Relaxed structures: Mg2CdZnS4

The Mg and Zn atoms of Mg2CdZnS4 were arranged in different patterns on the sites that they share. All patterns used one cell of 16 atoms with 6 of these sites, and the atoms and the lattice relaxed.

Mg2CdZnS4 (P3m1), P3m1 order with 20% unlike pairs, relaxed in HSE06 (VASP):
{"group": "P3m1", "cell": {"a": 4.0, "c": 13.078}, "sites": [["Cd", "1b", "1/3", "2/3", 0.2439], ["Mg", "1a", 0, 0, 0.5061], ["Mg", "1c", "2/3", "1/3", 0.7541], ["S", "1a", 0, 0, 0.3192], ["S", "1a", 0, 0, 0.8152], ["S", "1b", "1/3", "2/3", 0.0491], ["S", "1c", "2/3", "1/3", 0.5673], ["Zn", "1a", 0, 0, 0.995]]}

Mg2CdZnS4 (P3m1), P3m1 order with 20% unlike pairs, relaxed in PBEsol (VASP):
{"group": "P3m1", "cell": {"a": 3.972, "c": 13.015}, "sites": [["Cd", "1b", "1/3", "2/3", 0.2423], ["Mg", "1a", 0, 0, 0.505], ["Mg", "1c", "2/3", "1/3", 0.7551], ["S", "1a", 0, 0, 0.3176], ["S", "1a", 0, 0, 0.8175], ["S", "1b", "1/3", "2/3", 0.0486], ["S", "1c", "2/3", "1/3", 0.5677], ["Zn", "1a", 0, 0, 0.9961]]}

Mg2CdZnS4 (P3m1), P3m1 order with 20% unlike pairs, relaxed in r2SCAN (VASP):
{"group": "P3m1", "cell": {"a": 3.987, "c": 13.072}, "sites": [["Cd", "1c", "2/3", "1/3", 0.2427], ["Mg", "1a", 0, 0, 0.5059], ["Mg", "1b", "1/3", "2/3", 0.7546], ["S", "1a", 0, 0, 0.3194], ["S", "1a", 0, 0, 0.8162], ["S", "1b", "1/3", "2/3", 0.5679], ["S", "1c", "2/3", "1/3", 0.0483], ["Zn", "1a", 0, 0, 0.995]]}

Mg2CdZnS4 (P3m1), P3m1 order with 40% unlike pairs, relaxed in HSE06 (VASP):
{"group": "P3m1", "cell": {"a": 4.006, "c": 13.042}, "sites": [["Cd", "1b", "1/3", "2/3", 0.2478], ["Mg", "1c", "2/3", "1/3", 0.5105], ["Mg", "1c", "2/3", "1/3", 0.9926], ["S", "1a", 0, 0, 0.5695], ["S", "1b", "1/3", "2/3", 0.0528], ["S", "1c", "2/3", "1/3", 0.3228], ["S", "1c", "2/3", "1/3", 0.8044], ["Zn", "1a", 0, 0, 0.7494]]}

Mg2CdZnS4 (P3m1), P3m1 order with 40% unlike pairs, relaxed in PBEsol (VASP):
{"group": "P3m1", "cell": {"a": 3.98, "c": 12.968}, "sites": [["Cd", "1a", 0, 0, 0.2474], ["Mg", "1c", "2/3", "1/3", 0.5107], ["Mg", "1c", "2/3", "1/3", 0.9923], ["S", "1a", 0, 0, 0.0535], ["S", "1b", "1/3", "2/3", 0.5708], ["S", "1c", "2/3", "1/3", 0.3223], ["S", "1c", "2/3", "1/3", 0.8032], ["Zn", "1b", "1/3", "2/3", 0.7498]]}

Mg2CdZnS4 (P3m1), P3m1 order with 40% unlike pairs, relaxed in r2SCAN (VASP):
{"group": "P3m1", "cell": {"a": 3.994, "c": 13.034}, "sites": [["Cd", "1a", 0, 0, 0.2473], ["Mg", "1b", "1/3", "2/3", 0.511], ["Mg", "1b", "1/3", "2/3", 0.992], ["S", "1a", 0, 0, 0.0525], ["S", "1b", "1/3", "2/3", 0.3236], ["S", "1b", "1/3", "2/3", 0.8039], ["S", "1c", "2/3", "1/3", 0.5704], ["Zn", "1c", "2/3", "1/3", 0.7492]]}

Mg2CdZnS4 (P3m1), P3m1 order with 30% unlike pairs, relaxed in HSE06 (VASP):
{"group": "P3m1", "cell": {"a": 4.003, "c": 26.116}, "sites": [["Cd", "1b", "1/3", "2/3", 0.3753], ["Cd", "1b", "1/3", "2/3", 0.875], ["Mg", "1a", 0, 0, 0.1277], ["Mg", "1c", "2/3", "1/3", 0.0027], ["Mg", "1c", "2/3", "1/3", 0.5029], ["Mg", "1c", "2/3", "1/3", 0.7437], ["S", "1a", 0, 0, 0.2216], ["S", "1a", 0, 0, 0.7142], ["S", "1b", "1/3", "2/3", 0.4727], ["S", "1b", "1/3", "2/3", 0.9724], ["S", "1c", "2/3", "1/3", 0.0965], ["S", "1c", "2/3", "1/3", 0.3383], ["S", "1c", "2/3", "1/3", 0.5968], ["S", "1c", "2/3", "1/3", 0.8374], ["Zn", "1a", 0, 0, 0.6244], ["Zn", "1c", "2/3", "1/3", 0.2484]]}

Mg2CdZnS4 (P3m1), P3m1 order with 30% unlike pairs, relaxed in PBEsol (VASP):
{"group": "P3m1", "cell": {"a": 3.977, "c": 25.971}, "sites": [["Cd", "1b", "1/3", "2/3", 0.3752], ["Cd", "1b", "1/3", "2/3", 0.875], ["Mg", "1a", 0, 0, 0.1286], ["Mg", "1c", "2/3", "1/3", 0.0026], ["Mg", "1c", "2/3", "1/3", 0.5027], ["Mg", "1c", "2/3", "1/3", 0.7434], ["S", "1a", 0, 0, 0.223], ["S", "1a", 0, 0, 0.7132], ["S", "1b", "1/3", "2/3", 0.472], ["S", "1b", "1/3", "2/3", 0.9717], ["S", "1c", "2/3", "1/3", 0.0968], ["S", "1c", "2/3", "1/3", 0.3382], ["S", "1c", "2/3", "1/3", 0.5971], ["S", "1c", "2/3", "1/3", 0.8374], ["Zn", "1a", 0, 0, 0.6239], ["Zn", "1c", "2/3", "1/3", 0.249]]}

Mg2CdZnS4 (P3m1), P3m1 order with 30% unlike pairs, relaxed in r2SCAN (VASP):
{"group": "P3m1", "cell": {"a": 3.991, "c": 26.1}, "sites": [["Cd", "1b", "1/3", "2/3", 0.3754], ["Cd", "1b", "1/3", "2/3", 0.8752], ["Mg", "1a", 0, 0, 0.1282], ["Mg", "1c", "2/3", "1/3", 0.0029], ["Mg", "1c", "2/3", "1/3", 0.503], ["Mg", "1c", "2/3", "1/3", 0.7433], ["S", "1a", 0, 0, 0.2221], ["S", "1a", 0, 0, 0.7135], ["S", "1b", "1/3", "2/3", 0.4727], ["S", "1b", "1/3", "2/3", 0.9725], ["S", "1c", "2/3", "1/3", 0.0968], ["S", "1c", "2/3", "1/3", 0.3379], ["S", "1c", "2/3", "1/3", 0.5968], ["S", "1c", "2/3", "1/3", 0.8369], ["Zn", "1a", 0, 0, 0.6241], ["Zn", "1c", "2/3", "1/3", 0.2486]]}

Mg2CdZnS4 (P3m1), P3m1 order with 10% unlike pairs, relaxed in HSE06 (VASP):
{"group": "P3m1", "cell": {"a": 4.001, "c": 26.137}, "sites": [["Cd", "1b", "1/3", "2/3", 0.3791], ["Cd", "1b", "1/3", "2/3", 0.8714], ["Mg", "1a", 0, 0, 0.124], ["Mg", "1c", "2/3", "1/3", 0.2479], ["Mg", "1c", "2/3", "1/3", 0.5066], ["Mg", "1c", "2/3", "1/3", 0.9991], ["S", "1a", 0, 0, 0.2175], ["S", "1a", 0, 0, 0.718], ["S", "1b", "1/3", "2/3", 0.4763], ["S", "1b", "1/3", "2/3", 0.9687], ["S", "1c", "2/3", "1/3", 0.0928], ["S", "1c", "2/3", "1/3", 0.3415], ["S", "1c", "2/3", "1/3", 0.6005], ["S", "1c", "2/3", "1/3", 0.8342], ["Zn", "1a", 0, 0, 0.628], ["Zn", "1c", "2/3", "1/3", 0.7444]]}

Mg2CdZnS4 (P3m1), P3m1 order with 10% unlike pairs, relaxed in PBEsol (VASP):
{"group": "P3m1", "cell": {"a": 3.974, "c": 25.998}, "sites": [["Cd", "1b", "1/3", "2/3", 0.3802], ["Cd", "1b", "1/3", "2/3", 0.8701], ["Mg", "1a", 0, 0, 0.1238], ["Mg", "1c", "2/3", "1/3", 0.2488], ["Mg", "1c", "2/3", "1/3", 0.5076], ["Mg", "1c", "2/3", "1/3", 0.9978], ["S", "1a", 0, 0, 0.2176], ["S", "1a", 0, 0, 0.7182], ["S", "1b", "1/3", "2/3", 0.4769], ["S", "1b", "1/3", "2/3", 0.9669], ["S", "1c", "2/3", "1/3", 0.0919], ["S", "1c", "2/3", "1/3", 0.3426], ["S", "1c", "2/3", "1/3", 0.6019], ["S", "1c", "2/3", "1/3", 0.8331], ["Zn", "1a", 0, 0, 0.6286], ["Zn", "1c", "2/3", "1/3", 0.7438]]}

Mg2CdZnS4 (P3m1), P3m1 order with 10% unlike pairs, relaxed in r2SCAN (VASP):
{"group": "P3m1", "cell": {"a": 3.989, "c": 26.12}, "sites": [["Cd", "1b", "1/3", "2/3", 0.3798], ["Cd", "1b", "1/3", "2/3", 0.871], ["Mg", "1a", 0, 0, 0.1239], ["Mg", "1c", "2/3", "1/3", 0.2481], ["Mg", "1c", "2/3", "1/3", 0.5073], ["Mg", "1c", "2/3", "1/3", 0.9987], ["S", "1a", 0, 0, 0.2173], ["S", "1a", 0, 0, 0.718], ["S", "1b", "1/3", "2/3", 0.4769], ["S", "1b", "1/3", "2/3", 0.9682], ["S", "1c", "2/3", "1/3", 0.0924], ["S", "1c", "2/3", "1/3", 0.3415], ["S", "1c", "2/3", "1/3", 0.6011], ["S", "1c", "2/3", "1/3", 0.8333], ["Zn", "1a", 0, 0, 0.6285], ["Zn", "1c", "2/3", "1/3", 0.7441]]}
